Computed properties of BaSn2P2 (I4/mmm)

BaSn2P2 was modelled from BaZn2P2 (I4/mmm) by replacing Zn by Sn.

Structure relaxed by PBEsol in the program GPAW. Relaxed separately: the machine-learned potential PET-MAD-S 1.6.

Computing times, on virtual CPUs of a shared server
Method | k-points | One run
PBEsol (GPAW) | 10×10×10 | 3.3 min on 4 CPUs
PET-MAD-S 1.6 | n/a | under 1 s on 1 CPU
One run is the wall time to compute the 5-atom cell from scratch, at fixed geometry with those k-points, plus any analysis of its bands, orbitals and charges, which differs between methods.

The cell's proportions changed by 54% as it relaxed. A machine-learned potential finds that this structure, once disturbed, distorts and gains at least 234 meV per atom. The density of states is a broadened average over interpolated bands, and can be 20% or more from the value at the Fermi level itself. The formation energy's elemental references include orthorhombic P.

data_BaSn2P2
_symmetry_space_group_name_H-M 'I4/mmm'
_symmetry_Int_Tables_number 139
_cell_length_a 5.045
_cell_length_b 5.045
_cell_length_c 10.736
_cell_angle_alpha 90
_cell_angle_beta 90
_cell_angle_gamma 90
loop_
_atom_site_label
_atom_site_fract_x
_atom_site_fract_y
_atom_site_fract_z
P1 0 0 0.3401
Sn1 0 0.5 0.25
Ba1 0 0 0

Formation energy (eV/atom): PBEsol gives −0.286, PET-MAD-S 1.6 gives −0.275
Volume per atom (Å³): PBEsol gives 27.33, PET-MAD-S 1.6 gives 28.98
Density of states at E_F (states/eV per atom): PBEsol gives 0.43

It has no band gap in PBEsol, and the states at the Fermi level are mainly Sn p and P p.

At 0 K, PET-MAD-S 1.6 finds almost no stiffness against one strain.